Relaxed structures: ZnSiSe3

In ZnSiSe3 at 1.5 GPa, every Zn atom was replaced by Mg, Cd or Hg. Each began in the structure of ZnSiSe3, and the atoms and the lattice relaxed at 1.5 GPa within its symmetry.

MgSiSe3 (Cm), at 1.5 GPa, relaxed in rVV10:
{"group": "Cm", "cell": {"a": 14.278, "b": 3.624, "c": 9.329, "beta": 93.11}, "sites": [["Mg", "2a", 0.1809, 0.5, 0.5482], ["Mg", "2a", 0.2845, 0.5, 0.146], ["Se", "2a", 0.0849, 0.5, 0.0325], ["Se", "2a", 0.0903, 0, 0.6794], ["Se", "2a", 0.2187, 0, 0.3389], ["Se", "2a", 0.3117, 0, 0.9495], ["Se", "2a", 0.356, 0.5, 0.6341], ["Se", "2a", 0.449, 0.5, 0.3106], ["Si", "2a", 0.1522, 0, 0.9086], ["Si", "2a", 0.3718, 0, 0.4523]]}

CdSiSe3 (Cm), at 1.5 GPa, relaxed in rVV10:
{"group": "Cm", "cell": {"a": 13.578, "b": 3.67, "c": 9.913, "beta": 95.72}, "sites": [["Cd", "2a", 0.1619, 0.5, 0.4311], ["Cd", "2a", 0.3015, 0.5, 0.8718], ["Se", "2a", 0.0682, 0, 0.2644], ["Se", "2a", 0.0903, 0.5, 0.9462], ["Se", "2a", 0.2115, 0, 0.6495], ["Se", "2a", 0.3266, 0, 0.0809], ["Se", "2a", 0.3581, 0.5, 0.394], ["Se", "2a", 0.4556, 0.5, 0.7128], ["Si", "2a", 0.157, 0, 0.0796], ["Si", "2a", 0.3693, 0, 0.5696]]}

HgSiSe3 (Cm), at 1.5 GPa, relaxed in rVV10:
{"group": "Cm", "cell": {"a": 13.365, "b": 3.68, "c": 10.283, "beta": 96.31}, "sites": [["Hg", "2a", 0.1377, 0.5, 0.4067], ["Hg", "2a", 0.3764, 0.5, 0.9523], ["Se", "2a", 0.0592, 0, 0.2189], ["Se", "2a", 0.1249, 0.5, 0.9136], ["Se", "2a", 0.1748, 0, 0.6123], ["Se", "2a", 0.3315, 0, 0.1339], ["Se", "2a", 0.364, 0.5, 0.414], ["Se", "2a", 0.426, 0.5, 0.7184], ["Si", "2a", 0.1633, 0, 0.057], ["Si", "2a", 0.3423, 0, 0.573]]}
